Crystal record: MoTaAlC (P63mc)

This crystal was derived from TiTaAlC (P63mc) by replacing Ti by Mo.

The DFT code relaxed the cell in r2SCAN, with the DFT code's soft PAW datasets, plane waves to 500 eV, Gaussian smearing of 0.1 eV. A copy was also relaxed with the hybrid HSE06 and PBEsol.

Computing times, on virtual CPUs of a shared AMD EPYC server
Method | k-points | One run
r2SCAN | 15×15×3 | 61 s on 1 CPU
PBEsol | 15×15×3 | 27 s on 1 CPU
r2SCAN+SOC | 15×15×3 | 2.1 min on 1 CPU
HSE06 | 12×12×3 | 47 s on 6 CPUs
HISS+SOC | 12×12×3 | 2 min on 16 CPUs
PBEsol+DMFT (w2dynamics) | 18×18×4 | not given
One run is the wall time to compute the 8-atom cell from scratch, at fixed geometry with those k-points, plus any analysis of its bands, orbitals and charges, which differs between methods. DMFT's k-points and times are for primitive cells, which can have fewer atoms, and one run covers its bands and all the iterations of its loop.

The formation energy's elemental references include diamond-cubic C. The resistivity is only the part that phonons cause in a perfect, ordered crystal, by the Boltzmann equation with harmonic phonons and no thermal expansion. In tests, half of 74 compounds measured 1.1 to 2 times r2SCAN's value, or 1.2 to 2.1 times PBEsol's, in part from their defects. A quarter measured more, carbides often several times as much, and a few about a third less than was computed. Spin-orbit coupling is left out, and can matter with Ta: in tests with Ta, W, Re, Ir and Pt, leaving it out put the resistivity 4 to 36% low. The mean over directions is the inverse of the mean conductivity, and is near a polycrystal's value. HSE06 tends to make a metal's bands too wide and its moments too large, so a GGA is often nearer to measurement.

The crystal is hexagonal (P63mc). Its primitive cell in extended XYZ format, in Å:
8
Lattice="3.0557 0 0 -1.5279 2.6463 0 0 0 13.616" pbc="T T T"
C 0 0 5.675
C 0 0 12.483
Al 0 1.764 8.978
Al 1.528 0.882 2.17
Mo 0 1.764 0.036
Mo 1.528 0.882 6.844
Ta 0 1.764 4.415
Ta 1.528 0.882 11.223

Property | r2SCAN | HSE06 | PBEsol
Formation energy (eV/atom) | −0.402 | −0.419 | −0.395
Volume per atom (Å³) | 13.76 | 13.62 | 13.59
Resistivity from phonons at 300 K (mean over directions), in μΩ cm | 20.2 | n/a | 18.1
Bulk modulus (GPa) | n/a | n/a | 204

It has no band gap in r2SCAN, and the states at the Fermi level are mainly Mo d and Ta d. It has none in HSE06 or HISS+SOC either. Dynamical mean-field theory (PBEsol+DMFT in w2dynamics; U = 3.2 eV and J = 0.53 eV on Mo d) describes the paramagnet at 600 K. Such results depend on U and J. The paramagnet is a Fermi liquid. It has a mass enhancement of 1.1 and no large unscreened d moment.

At 0 K, r2SCAN finds no imaginary vibration in a supercell of 400 atoms.